Relaxed structures: SiO2

In SiO2, every O atom was replaced by S or Se. Each began in the structure of SiO2, and the atoms and the lattice relaxed within its symmetry.

SiS2 (C2/c), unstable to distortion according to a learned potential, relaxed in HSE06 (VASP):
{"group": "C2/c", "cell": {"a": 8.717, "b": 15.545, "c": 8.789, "beta": 118.95}, "sites": [["S", "4c", 0.25, 0.25, 0], ["S", "4e", 0, 0.3497, 0.25], ["S", "8f", 0.08, 0.1018, 0.6109], ["S", "8f", 0.1559, 0.4528, 0.9686], ["S", "8f", 0.2498, 0.3327, 0.6622], ["Si", "8f", 0.1804, 0.1333, 0.0788], ["Si", "8f", 0.217, 0.417, 0.4548]]}

SiS2 (C2/c), unstable to distortion according to a learned potential, relaxed in PBEsol (VASP):
{"group": "C2/c", "cell": {"a": 8.632, "b": 15.487, "c": 8.718, "beta": 118.55}, "sites": [["S", "4c", 0.25, 0.25, 0], ["S", "4e", 0, 0.3465, 0.25], ["S", "8f", 0.0803, 0.0989, 0.6169], ["S", "8f", 0.1492, 0.4525, 0.9686], ["S", "8f", 0.2485, 0.1693, 0.3376], ["Si", "8f", 0.1802, 0.1319, 0.078], ["Si", "8f", 0.2154, 0.4168, 0.4536]]}

SiS2 (C2/c), unstable to distortion according to a learned potential, relaxed in r2SCAN (VASP):
{"group": "C2/c", "cell": {"a": 8.717, "b": 15.562, "c": 8.796, "beta": 118.85}, "sites": [["S", "4c", 0.25, 0.25, 0], ["S", "4e", 0, 0.3491, 0.25], ["S", "8f", 0.0798, 0.1018, 0.6114], ["S", "8f", 0.155, 0.453, 0.9683], ["S", "8f", 0.2494, 0.1674, 0.3374], ["Si", "8f", 0.1806, 0.1332, 0.0787], ["Si", "8f", 0.2166, 0.4167, 0.4544]]}

SiSe2 (C2/c), unstable to distortion according to a learned potential, relaxed in HSE06 (VASP):
{"group": "C2/c", "cell": {"a": 9.249, "b": 16.479, "c": 9.339, "beta": 118.85}, "sites": [["Se", "4c", 0.25, 0.25, 0], ["Se", "4e", 0, 0.347, 0.25], ["Se", "8f", 0.0815, 0.1009, 0.616], ["Se", "8f", 0.1525, 0.4513, 0.9719], ["Se", "8f", 0.2422, 0.3295, 0.6589], ["Si", "8f", 0.1793, 0.1317, 0.0802], ["Si", "8f", 0.2165, 0.4176, 0.4555]]}

SiSe2 (C2/c), unstable to distortion according to a learned potential, relaxed in PBEsol (VASP):
{"group": "C2/c", "cell": {"a": 9.16, "b": 16.383, "c": 9.249, "beta": 118.38}, "sites": [["Se", "4c", 0.25, 0.25, 0], ["Se", "4e", 0, 0.3426, 0.25], ["Se", "8f", 0.0823, 0.0976, 0.623], ["Se", "8f", 0.1457, 0.4511, 0.9729], ["Se", "8f", 0.2416, 0.3271, 0.6587], ["Si", "8f", 0.1784, 0.1299, 0.079], ["Si", "8f", 0.2142, 0.4169, 0.4537]]}
